BiSbTe (P3m1)

The starting structure is that of Sb2Te (P-3m1), with half of the Sb replaced by Bi in one ordered arrangement.

VASP relaxed the cell in PBEsol, with PBE PAW potentials (Sb, Te, Bi_d), a 450 eV cutoff, Gaussian smearing of 0.02 eV. A copy was also relaxed with the machine-learned potential PET-MAD-S 1.6.

Computing times, on virtual CPUs of a shared server
Method | k-points | One run
PBEsol (VASP) | 6×6×2 | 3.3 min on 1 CPU
PET-MAD-S 1.6 | n/a | under 1 s on 1 CPU
One run is the wall time to compute the 9-atom cell from scratch, at fixed geometry with those k-points, plus any analysis of its bands, orbitals and charges, which differs between methods.

The crystal is trigonal (P3m1). Its primitive cell in JSON:
{"lattice_angstrom": [[4.3802, 0.0, 0.0], [-2.1901, 3.7934, 0.0], [0.0, 0.0, 17.5473]], "species": ["Sb", "Sb", "Sb", "Te", "Te", "Te", "Bi", "Bi", "Bi"], "fractional": [[0.0, 0.0, 0.6602], [0.0, 0.0, 0.3364], [0.6667, 0.3333, 0.1136], [0.0, 0.0, 0.0049], [0.6667, 0.3333, 0.7907], [0.3333, 0.6667, 0.2075], [0.6667, 0.3333, 0.4273], [0.3333, 0.6667, 0.89], [0.3333, 0.6667, 0.5693]]}

Method | Formation energy (eV/atom) | Volume per atom (Å³) | Bulk modulus (GPa) | Highest TO phonon at Γ (cm⁻¹)
PBEsol | −0.087 | 32.40 | 42 | 152
PET-MAD-S 1.6 | −0.106 | 34.53 | 22 | 155

It has no band gap in PBEsol.

At 0 K, PBEsol finds no imaginary vibration at the zone centre.